Relaxed structures: ScAl2N3

A uniaxial stress strained ScAl2N3 along [001]. Positive strain is tensile. Indices refer to the conventional cell of the ordered crystal (I-4m2). The atoms and the rest of the lattice relaxed, so that the only stress is the imposed one.

ScAl2N3 (I-4m2), relaxed in BEEF-vdW (VASP):
{"group": "I-4m2", "cell": {"a": 3.225, "c": 13.789}, "sites": [["Al", "4e", 0, 0, 0.173], ["N", "2c", 0, 0.5, 0.25], ["N", "4f", 0, 0.5, 0.5958], ["Sc", "2b", 0, 0, 0.5]]}

ScAl2N3 (I-4m2), -1% uniaxial strain along [001], relaxed in r2SCAN (VASP):
{"group": "I-4m2", "cell": {"a": 3.214, "c": 13.56}, "sites": [["Al", "4e", 0, 0, 0.1735], ["N", "2c", 0, 0.5, 0.25], ["N", "4f", 0, 0.5, 0.5966], ["Sc", "2b", 0, 0, 0.5]]}

ScAl2N3 (I-4m2), -1% uniaxial strain along [001], relaxed in PBEsol (Quantum ESPRESSO):
{"group": "I-4m2", "cell": {"a": 3.21, "c": 13.528}, "sites": [["Al", "4e", 0, 0, 0.1729], ["N", "2c", 0, 0.5, 0.25], ["N", "4f", 0, 0.5, 0.5953], ["Sc", "2b", 0, 0, 0.5]]}

ScAl2N3 (I-4m2), -1% uniaxial strain along [001], relaxed in BEEF-vdW (VASP):
{"group": "I-4m2", "cell": {"a": 3.237, "c": 13.651}, "sites": [["Al", "4e", 0, 0, 0.1731], ["N", "2c", 0, 0.5, 0.25], ["N", "4f", 0, 0.5, 0.5959], ["Sc", "2b", 0, 0, 0.5]]}

ScAl2N3 (I-4m2), -1% uniaxial strain along [001], relaxed in WC (SIESTA):
{"group": "I-4m2", "cell": {"a": 3.219, "c": 13.571}, "sites": [["Al", "4e", 0, 0, 0.1728], ["N", "2c", 0, 0.5, 0.25], ["N", "4f", 0, 0.5, 0.5949], ["Sc", "2b", 0, 0, 0.5]]}

ScAl2N3 (I-4m2), +1% uniaxial strain along [001], relaxed in r2SCAN (VASP):
{"group": "I-4m2", "cell": {"a": 3.19, "c": 13.834}, "sites": [["Al", "4e", 0, 0, 0.1733], ["N", "2c", 0, 0.5, 0.25], ["N", "4f", 0, 0.5, 0.5962], ["Sc", "2b", 0, 0, 0.5]]}

ScAl2N3 (I-4m2), +1% uniaxial strain along [001], relaxed in PBEsol (Quantum ESPRESSO):
{"group": "I-4m2", "cell": {"a": 3.186, "c": 13.801}, "sites": [["Al", "4e", 0, 0, 0.1726], ["N", "2c", 0, 0.5, 0.25], ["N", "4f", 0, 0.5, 0.595], ["Sc", "2b", 0, 0, 0.5]]}

ScAl2N3 (I-4m2), +1% uniaxial strain along [001], relaxed in BEEF-vdW (VASP):
{"group": "I-4m2", "cell": {"a": 3.213, "c": 13.927}, "sites": [["Al", "4e", 0, 0, 0.1729], ["N", "2c", 0, 0.5, 0.25], ["N", "4f", 0, 0.5, 0.5956], ["Sc", "2b", 0, 0, 0.5]]}

ScAl2N3 (I-4m2), +1% uniaxial strain along [001], relaxed in WC (SIESTA):
{"group": "I-4m2", "cell": {"a": 3.194, "c": 13.845}, "sites": [["Al", "4e", 0, 0, 0.1726], ["N", "2c", 0, 0.5, 0.25], ["N", "4f", 0, 0.5, 0.5945], ["Sc", "2b", 0, 0, 0.5]]}

ScAl2N3 (I-4m2), +2% uniaxial strain along [001], relaxed in r2SCAN (VASP):
{"group": "I-4m2", "cell": {"a": 3.178, "c": 13.971}, "sites": [["Al", "4e", 0, 0, 0.1731], ["N", "2c", 0, 0.5, 0.25], ["N", "4f", 0, 0.5, 0.5961], ["Sc", "2b", 0, 0, 0.5]]}

ScAl2N3 (I-4m2), +2% uniaxial strain along [001], relaxed in PBEsol (Quantum ESPRESSO):
{"group": "I-4m2", "cell": {"a": 3.174, "c": 13.938}, "sites": [["Al", "4e", 0, 0, 0.1725], ["N", "2c", 0, 0.5, 0.25], ["N", "4f", 0, 0.5, 0.5948], ["Sc", "2b", 0, 0, 0.5]]}

ScAl2N3 (I-4m2), +2% uniaxial strain along [001], relaxed in BEEF-vdW (VASP):
{"group": "I-4m2", "cell": {"a": 3.202, "c": 14.065}, "sites": [["Al", "4e", 0, 0, 0.1728], ["N", "2c", 0, 0.5, 0.25], ["N", "4f", 0, 0.5, 0.5955], ["Sc", "2b", 0, 0, 0.5]]}

ScAl2N3 (I-4m2), +2% uniaxial strain along [001], relaxed in WC (SIESTA):
{"group": "I-4m2", "cell": {"a": 3.182, "c": 13.982}, "sites": [["Al", "4e", 0, 0, 0.1725], ["N", "2c", 0, 0.5, 0.25], ["N", "4f", 0, 0.5, 0.5944], ["Sc", "2b", 0, 0, 0.5]]}

ScAl2N3 (I-4m2), +2% uniaxial strain along [001], other dimensions held, relaxed in r2SCAN (VASP):
{"group": "I-4m2", "cell": {"a": 3.202, "c": 13.971}, "sites": [["Al", "4e", 0, 0, 0.1732], ["N", "2c", 0, 0.5, 0.25], ["N", "4f", 0, 0.5, 0.596], ["Sc", "2b", 0, 0, 0.5]]}

ScAl2N3 (I-4m2), +2% uniaxial strain along [001], other dimensions held, relaxed in PBEsol (Quantum ESPRESSO):
{"group": "I-4m2", "cell": {"a": 3.198, "c": 13.938}, "sites": [["Al", "4e", 0, 0, 0.1726], ["N", "2c", 0, 0.5, 0.25], ["N", "4f", 0, 0.5, 0.5948], ["Sc", "2b", 0, 0, 0.5]]}

ScAl2N3 (I-4m2), +2% uniaxial strain along [001], other dimensions held, relaxed in BEEF-vdW (VASP):
{"group": "I-4m2", "cell": {"a": 3.225, "c": 14.065}, "sites": [["Al", "4e", 0, 0, 0.1729], ["N", "2c", 0, 0.5, 0.25], ["N", "4f", 0, 0.5, 0.5954], ["Sc", "2b", 0, 0, 0.5]]}

ScAl2N3 (I-4m2), +2% uniaxial strain along [001], other dimensions held, relaxed in WC (SIESTA):
{"group": "I-4m2", "cell": {"a": 3.206, "c": 13.982}, "sites": [["Al", "4e", 0, 0, 0.1725], ["N", "2c", 0, 0.5, 0.25], ["N", "4f", 0, 0.5, 0.5943], ["Sc", "2b", 0, 0, 0.5]]}
